Crystal record: PtPdIn2 (C2/m)

PtPdIn2 was modelled from PtPdCd2 (C2/m; itself made from PdAu by substitution) by replacing Cd by In.

Method
VASP relaxed the cell in PBE, with PBE PAW potentials (Pd, In_d, Pt), a 450 eV cutoff, Gaussian smearing of 0.1 eV. A copy was also relaxed with the machine-learned potential PET-OMAD-S.

Computing times, on virtual CPUs of a shared Intel Xeon (Granite Rapids) server
Method | k-points | One run
PBE (VASP) | 12×12×7 | 2.6 min on 2 CPUs
PET-OMAD-S | n/a | under 1 s on 1 CPU
One run is the wall time to compute the 4-atom cell from scratch, at fixed geometry with those k-points, plus any analysis of its bands, orbitals and charges, which differs between methods.

The density of states is a broadened average over interpolated bands, and can be 20% or more from the value at the Fermi level itself. The Fermi velocity is from interpolated bands, which at times puts it 10 to 20% too low.

Properties
Property | PBE | PET-OMAD-S
Formation energy (eV/atom) | −0.322 | −0.339
Volume per atom (Å³) | 18.78 | 17.77
Bulk modulus (GPa) | n/a | 128
Density of states at E_F (states/eV per atom) | 0.37 | n/a
Mean Fermi velocity (10⁵ m/s) | 8.0 | n/a

It has no band gap in PBE.

Stability
At 0 K, PET-OMAD-S finds no imaginary vibration in a supercell of 32 atoms.

Structure
{"space_group": "C2/m (No. 12)", "abc_angstrom": [8.776, 3.154, 5.544], "angles": [90, 101.8, 90], "sites": [["Pd", "2c", 0, 0, 0.5], ["In", "4i", 0.2496, 0, 0.2489], ["Pt", "2b", 0, 0.5, 0]]}